Computed properties of CsTiTe2 (C2/c)

The starting structure is a calculated one from the Open Quantum Materials Database.

Our DFT code relaxed the cell in HSE06, with our DFT code's soft PAW datasets, plane waves to 420 eV, Gaussian smearing of 0.02 eV, and energies, forces and stresses corrected to twice the k-points along each axis by r2SCAN's change. That geometry also served for r2SCAN+SOC (VASP). A copy was also relaxed with r2SCAN (our DFT code).

Computing times, on virtual CPUs of a shared AMD EPYC server
Method | k-points | One run
HSE06 (our DFT code) | 2×2×3 | 64 s on 2 CPUs
r2SCAN (our DFT code) | 4×4×5 | 89 s on 2 CPUs
r2SCAN+rVV10 (our DFT code) | 4×4×5 | 45 s on 2 CPUs
SCAN+rVV10 (VASP) | 4×4×5 | not given
r2SCAN+SOC (VASP) | 4×4×5 | not given
PBE0 (our DFT code) | 2×2×3 | 70 s on 2 CPUs
PBEsol+DMFT (w2dynamics) | 6×6×6 | not given
One run is the wall time to compute the 8-atom cell from scratch, at fixed geometry with those k-points, plus any analysis of its bands, orbitals and charges, which differs between methods. Semilocal runs correct the energies, forces and stresses of HSE06 (our DFT code) and PBE0 (our DFT code) for a coarse k-mesh, and a single run's time leaves them out. DMFT's k-points and times are for primitive cells, which can have fewer atoms, and one run covers its bands and all the iterations of its loop.

The HSE06 k-mesh is coarse, which can put its gap about 0.05 eV off. Bulk CsTiTe2 was computed with parallel spins. At its relaxed geometry under PBEsol, one antiparallel start ends within 15 meV per magnetic atom, so the true order is left open.

Monoclinic, C2/c (No. 15), with a = 8.423 Å, b = 13.843 Å, c = 6.425 Å, β = 112.3°
Ti 4e (0, 0.4979, 1/4)
Te 8f (0.305, 0.1075, 0.398)
Cs 4e (0, 0.1433, 3/4)

Cs has 8 Te at 4.01 to 4.20 Å.

At 0 K, PBEsol in our DFT code finds no imaginary vibration at the zone centre.

Property | HSE06 | r2SCAN | r2SCAN+SOC
Band gap (eV) | 1.90 | 0.90 | 0.89
Formation energy (eV/atom) | −1.097 | −1.122 | n/a
Spin moment per atom (μB) | 0.25 | 0.25 | 0.25
Volume per atom (Å³) | 43.31 | 42.81 | n/a
Bulk modulus (GPa) | 11 | 12 | n/a
Shear modulus (GPa) | 5 | 6 | n/a

PBE0 typically makes a semiconductor's gap 0.5 eV too wide. The hybrid PBE0 in our DFT code disagrees on the band gap, giving 2.65 eV. LDA in the program GPAW disagrees on the band gap, giving 0.15 eV. Dynamical mean-field theory (PBEsol+DMFT in w2dynamics; U = 3.7 eV and J = 0.57 eV on Ti d; a static U of 2 eV on Te p) describes the paramagnet at 600 K. Such results depend on U and J, and some true Mott insulators stay metals. The paramagnet is a bad metal, in which d electrons of Ti scatter too strongly to form quasiparticles, so it has no mass enhancement. It has unscreened d moments of up to 0.8 μB.